Relaxed structures: Nb2MoO6

In Nb2MoO6, every Mo atom was replaced by Hf or W. Each began in the structure of Nb2MoO6, and the atoms and the lattice relaxed within its symmetry.

Nb2WO6 (P42/mnm), unstable to distortion according to a learned potential, relaxed in PBEsol (VASP):
{"group": "P4_2/mnm", "cell": {"a": 4.928, "c": 8.467}, "sites": [["Nb", "4e", 0, 0, 0.3262], ["O", "4f", 0.2125, 0.7875, 0.5], ["O", "8j", 0.2141, 0.7859, 0.1606], ["W", "2a", 0, 0, 0]]}
